Ni5B2 (Cmmm)

Ni5B2 was built from Fe5B2 (Cmmm) by replacing Fe by Ni.

Method
PBEsol: plane-wave DFT (VASP), gave the structure
HSE06: hybrid DFT (our DFT code), at the PBEsol geometry
SevenNet-0: machine-learned potential, relaxed for itself

Computing times, on virtual CPUs of a shared AMD EPYC server
Method | k-points | One run
PBEsol (VASP) | 12×12×12 | not given
r2SCAN (our DFT code) | 12×12×12 | 72 s on 2 CPUs
mBEEF (VASP) | 12×12×12 | not given
HSE06 (our DFT code) | 10×10×10 | 83 s on 16 CPUs
SevenNet-0 | n/a | under 1 s on 1 CPU
PBEsol+DMFT (w2dynamics) | 14×12×12 | not given
One run is the wall time to compute the 7-atom cell from scratch, at fixed geometry with those k-points, plus any analysis of its bands, orbitals and charges, which differs between methods. DMFT's k-points and times are for primitive cells, which can have fewer atoms, and one run covers its bands and all the iterations of its loop.

The anisotropy is the energy with the spins across an axis, as a mean over such directions, less that with them along it. Here that axis is the orthorhombic axis of 15.15 Å. It is the spin-orbit part alone, with no dipolar or shape energy, for a perfectly ordered crystal at 0 K, from the magnetic force theorem on a finer k-mesh than the one listed (in the first method, 24×21×21). In tests on 17 metals, PBEsol gave the measured sign for 16, but came within a factor of two for only 10. HSE06 tends to make a metal's bands too wide and its moments too large, so a GGA is often nearer to measurement. Bulk Ni5B2 was computed with parallel spins. At its relaxed geometry under PBEsol, one antiparallel start ends within 15 meV per magnetic atom, so the true order is left open.

Structure
The crystal is orthorhombic (Cmmm). Its primitive cell in fractional coordinates:
a, b, c = 2.701, 3.073, 7.73 Å; α, β, γ = 78.53°, 90°, 90°
B 0.5 0.7151 0.5697
B 0.5 0.2849 0.4303
Ni 0 0 0
Ni 0 0.821 0.358
Ni 0 0.179 0.642
Ni 0.5 0.5837 0.8327
Ni 0.5 0.4163 0.1673

Properties
Method | Formation energy (eV/atom) | Spin moment per atom (μB) | Volume per atom (Å³) | Magnetocrystalline anisotropy (positive for an easy axis), in meV/atom
PBEsol | −0.145 | 0.13 | 8.98 | −0.020
HSE06 | n/a | 0.32 | n/a | n/a
SevenNet-0 | −0.162 | n/a | 9.27 | n/a

It has no band gap in PBEsol, and the states at the Fermi level are mainly Ni d. It has none in HSE06 either. Dynamical mean-field theory (PBEsol+DMFT in w2dynamics; U = 8.5 eV and J = 0.93 eV on Ni d) describes the paramagnet at 600 K. Such results depend on U and J. The paramagnet is a Fermi liquid. It has a mass enhancement of 1.8 and no large unscreened d moment.

Stability
At 0 K, PBEsol in our DFT code finds no imaginary vibration at the zone centre, though SevenNet-0 finds a vibration that is very soft or unstable.